Crystal record: NaAg2PS4 (P-421m)

NaAg2PS4 was built from NaAg2SbS4 (I-42m; itself made from KAg2SbS4 by substitution) by replacing Sb by P, then rearranging the Na and Ag atoms into a pattern of space group P-421m.

VASP relaxed the cell in LDA, with PBE PAW potentials (Na_pv, P, S, Ag), a 450 eV cutoff, Gaussian smearing of 0.02 eV. That geometry also served for the hybrid HSE06@PBE (GPAW). A copy was also relaxed with the machine-learned potential MACE-MPA-0+D3(BJ).

Computing times, on virtual CPUs of a shared server
Method | k-points | One run
LDA (VASP) | 4×4×3 | not given
r2SCAN (GPAW) | 4×4×3 | 7.7 min on 4 CPUs
HSE06@PBE (GPAW) | 2×2×2 | 2.1 min on 4 CPUs
MACE-MPA-0+D3(BJ) | n/a | under 1 s on 1 CPU
One run is the wall time to compute the 16-atom cell from scratch, at fixed geometry with those k-points, plus any analysis of its bands, orbitals and charges, which differs between methods.

The cell's proportions changed by 33% as it relaxed. The formation energy's elemental references include orthorhombic P and the S8 molecule.

The crystal is tetragonal (P-421m). Its primitive cell in fractional coordinates:
a, b, c = 5.461, 5.461, 11.416 Å; α, β, γ = 90°, 90°, 90°
Ag 0 0 0.9919
Ag 0.5 0.5 0.5081
Ag 0.5 0 0.75
Ag 0 0.5 0.75
S 0.7137 0.7137 0.0917
S 0.2178 0.2178 0.6196
S 0.2137 0.7863 0.4083
S 0.7178 0.2822 0.8804
S 0.7863 0.2137 0.4083
S 0.2822 0.7178 0.8804
S 0.7822 0.7822 0.6196
S 0.2863 0.2863 0.0917
Na 0 0.5 0.25
Na 0.5 0 0.25
P 0 0 0.5148
P 0.5 0.5 0.9852

Method | Band gap (eV) | Formation energy (eV/atom) | Volume per atom (Å³) | Harmonic-mean electron mass (m_e)
LDA | 1.29 | −0.450 | 21.28 | 0.245
HSE06@PBE | 2.60 | n/a | n/a | n/a
MACE-MPA-0+D3(BJ) | n/a | −0.452 | 22.23 | n/a

In LDA the gap is indirect; the valence edge is mainly S p and Ag d.

At 0 K, LDA finds it unstable against strain. In LDA another ordering, of space group I-42m, lies 50 meV/atom lower.